Relaxed structures: Mo3Co2NiSi3

In Mo3Co2NiSi3, every Co atom was replaced by Ir or Pt. Each began in the structure of Mo3Co2NiSi3, and the atoms and the lattice relaxed within its symmetry.

Mo3Co2NiSi3 (P3m1), relaxed in LDA (VASP):
{"group": "P3m1", "cell": {"a": 3.768, "c": 10.064}, "sites": [["Co", "1b", "1/3", "2/3", 0.6897], ["Co", "1c", "2/3", "1/3", 0.313], ["Mo", "1a", 0, 0, 0.76], ["Mo", "1b", "1/3", "2/3", 0.4123], ["Mo", "1c", "2/3", "1/3", 0.5668], ["Ni", "1a", 0, 0, 0.0054], ["Si", "1a", 0, 0, 0.2401], ["Si", "1b", "1/3", "2/3", 0.9237], ["Si", "1c", "2/3", "1/3", 0.0891]]}

Mo3Co2NiSi3 (P3m1), relaxed in BEEF-vdW (VASP):
{"group": "P3m1", "cell": {"a": 3.824, "c": 10.29}, "sites": [["Co", "1b", "1/3", "2/3", 0.6898], ["Co", "1c", "2/3", "1/3", 0.3114], ["Mo", "1a", 0, 0, 0.7618], ["Mo", "1b", "1/3", "2/3", 0.4119], ["Mo", "1c", "2/3", "1/3", 0.5657], ["Ni", "1a", 0, 0, 0.0062], ["Si", "1a", 0, 0, 0.2394], ["Si", "1b", "1/3", "2/3", 0.9236], ["Si", "1c", "2/3", "1/3", 0.0903]]}

Mo3Ir2NiSi3 (P3m1), relaxed in PBEsol (our DFT code):
{"group": "P3m1", "cell": {"a": 3.913, "c": 10.664}, "sites": [["Ir", "1b", "1/3", "2/3", 0.6906], ["Ir", "1c", "2/3", "1/3", 0.3068], ["Mo", "1a", 0, 0, 0.7738], ["Mo", "1b", "1/3", "2/3", 0.4289], ["Mo", "1c", "2/3", "1/3", 0.5589], ["Ni", "1a", 0, 0, 0.0037], ["Si", "1a", 0, 0, 0.2253], ["Si", "1b", "1/3", "2/3", 0.9296], ["Si", "1c", "2/3", "1/3", 0.0823]]}

Mo3Ir2NiSi3 (P3m1), relaxed in LDA (VASP):
{"group": "P3m1", "cell": {"a": 3.894, "c": 10.645}, "sites": [["Ir", "1b", "1/3", "2/3", 0.6905], ["Ir", "1c", "2/3", "1/3", 0.3066], ["Mo", "1a", 0, 0, 0.7746], ["Mo", "1b", "1/3", "2/3", 0.4298], ["Mo", "1c", "2/3", "1/3", 0.5584], ["Ni", "1a", 0, 0, 0.0038], ["Si", "1a", 0, 0, 0.2245], ["Si", "1b", "1/3", "2/3", 0.93], ["Si", "1c", "2/3", "1/3", 0.0818]]}

Mo3Ir2NiSi3 (P3m1), relaxed in BEEF-vdW (VASP):
{"group": "P3m1", "cell": {"a": 3.946, "c": 10.85}, "sites": [["Ir", "1b", "1/3", "2/3", 0.6912], ["Ir", "1c", "2/3", "1/3", 0.3049], ["Mo", "1a", 0, 0, 0.7748], ["Mo", "1b", "1/3", "2/3", 0.4302], ["Mo", "1c", "2/3", "1/3", 0.5576], ["Ni", "1a", 0, 0, 0.0044], ["Si", "1a", 0, 0, 0.2243], ["Si", "1b", "1/3", "2/3", 0.9296], ["Si", "1c", "2/3", "1/3", 0.0829]]}

Mo3Pt2NiSi3 (P3m1), relaxed in PBEsol (our DFT code):
{"group": "P3m1", "cell": {"a": 3.947, "c": 10.669}, "sites": [["Mo", "1a", 0, 0, 0.7735], ["Mo", "1b", "1/3", "2/3", 0.4382], ["Mo", "1c", "2/3", "1/3", 0.5554], ["Ni", "1a", 0, 0, 0.0034], ["Pt", "1b", "1/3", "2/3", 0.6954], ["Pt", "1c", "2/3", "1/3", 0.3002], ["Si", "1a", 0, 0, 0.2269], ["Si", "1b", "1/3", "2/3", 0.9307], ["Si", "1c", "2/3", "1/3", 0.0763]]}

Mo3Pt2NiSi3 (P3m1), relaxed in LDA (VASP):
{"group": "P3m1", "cell": {"a": 3.93, "c": 10.63}, "sites": [["Mo", "1a", 0, 0, 0.7739], ["Mo", "1b", "1/3", "2/3", 0.4385], ["Mo", "1c", "2/3", "1/3", 0.5552], ["Ni", "1a", 0, 0, 0.0035], ["Pt", "1b", "1/3", "2/3", 0.6952], ["Pt", "1c", "2/3", "1/3", 0.3003], ["Si", "1a", 0, 0, 0.2266], ["Si", "1b", "1/3", "2/3", 0.9308], ["Si", "1c", "2/3", "1/3", 0.0759]]}

Mo3Pt2NiSi3 (P3m1), relaxed in BEEF-vdW (VASP):
{"group": "P3m1", "cell": {"a": 3.982, "c": 10.892}, "sites": [["Mo", "1a", 0, 0, 0.7757], ["Mo", "1b", "1/3", "2/3", 0.4397], ["Mo", "1c", "2/3", "1/3", 0.5536], ["Ni", "1a", 0, 0, 0.0046], ["Pt", "1b", "1/3", "2/3", 0.696], ["Pt", "1c", "2/3", "1/3", 0.2981], ["Si", "1a", 0, 0, 0.2251], ["Si", "1b", "1/3", "2/3", 0.9304], ["Si", "1c", "2/3", "1/3", 0.0767]]}

Mo3Pt2NiSi3 (P3m1), relaxed in HSE06 (our DFT code):
{"group": "P3m1", "cell": {"a": 3.95, "c": 10.655}, "sites": [["Mo", "1a", 0, 0, 0.7725], ["Mo", "1b", "1/3", "2/3", 0.4361], ["Mo", "1c", "2/3", "1/3", 0.5561], ["Ni", "1a", 0, 0, 0.0027], ["Pt", "1b", "1/3", "2/3", 0.6981], ["Pt", "1c", "2/3", "1/3", 0.2987], ["Si", "1a", 0, 0, 0.2272], ["Si", "1b", "1/3", "2/3", 0.9326], ["Si", "1c", "2/3", "1/3", 0.076]]}

Mo3Ir2NiSi3 (P3m1), held on the lattice of Mo3Co2NiSi3, relaxed in r2SCAN (our DFT code):
{"group": "P3m1", "cell": {"a": 3.795, "c": 10.192}, "sites": [["Ir", "1b", "1/3", "2/3", 0.693], ["Ir", "1c", "2/3", "1/3", 0.3032], ["Mo", "1a", 0, 0, 0.7766], ["Mo", "1b", "1/3", "2/3", 0.4255], ["Mo", "1c", "2/3", "1/3", 0.5604], ["Ni", "1a", 0, 0, 0.005], ["Si", "1a", 0, 0, 0.2229], ["Si", "1b", "1/3", "2/3", 0.9362], ["Si", "1c", "2/3", "1/3", 0.0772]]}

Mo3Ir2NiSi3 (P3m1), held on the lattice of Mo3Co2NiSi3, relaxed in PBEsol (our DFT code):
{"group": "P3m1", "cell": {"a": 3.789, "c": 10.125}, "sites": [["Ir", "1b", "1/3", "2/3", 0.6921], ["Ir", "1c", "2/3", "1/3", 0.304], ["Mo", "1a", 0, 0, 0.7757], ["Mo", "1b", "1/3", "2/3", 0.4264], ["Mo", "1c", "2/3", "1/3", 0.5608], ["Ni", "1a", 0, 0, 0.0053], ["Si", "1a", 0, 0, 0.2244], ["Si", "1b", "1/3", "2/3", 0.935], ["Si", "1c", "2/3", "1/3", 0.0764]]}

Mo3Ir2NiSi3 (P3m1), held on the lattice of Mo3Co2NiSi3, relaxed in LDA (VASP):
{"group": "P3m1", "cell": {"a": 3.769, "c": 10.06}, "sites": [["Ir", "1b", "1/3", "2/3", 0.6922], ["Ir", "1c", "2/3", "1/3", 0.3037], ["Mo", "1a", 0, 0, 0.7764], ["Mo", "1b", "1/3", "2/3", 0.4266], ["Mo", "1c", "2/3", "1/3", 0.5606], ["Ni", "1a", 0, 0, 0.0055], ["Si", "1a", 0, 0, 0.2239], ["Si", "1b", "1/3", "2/3", 0.9358], ["Si", "1c", "2/3", "1/3", 0.0753]]}

Mo3Ir2NiSi3 (P3m1), held on the lattice of Mo3Co2NiSi3, relaxed in BEEF-vdW (VASP):
{"group": "P3m1", "cell": {"a": 3.824, "c": 10.291}, "sites": [["Ir", "1b", "1/3", "2/3", 0.6925], ["Ir", "1c", "2/3", "1/3", 0.3028], ["Mo", "1a", 0, 0, 0.7766], ["Mo", "1b", "1/3", "2/3", 0.4268], ["Mo", "1c", "2/3", "1/3", 0.5597], ["Ni", "1a", 0, 0, 0.0058], ["Si", "1a", 0, 0, 0.2238], ["Si", "1b", "1/3", "2/3", 0.9351], ["Si", "1c", "2/3", "1/3", 0.077]]}
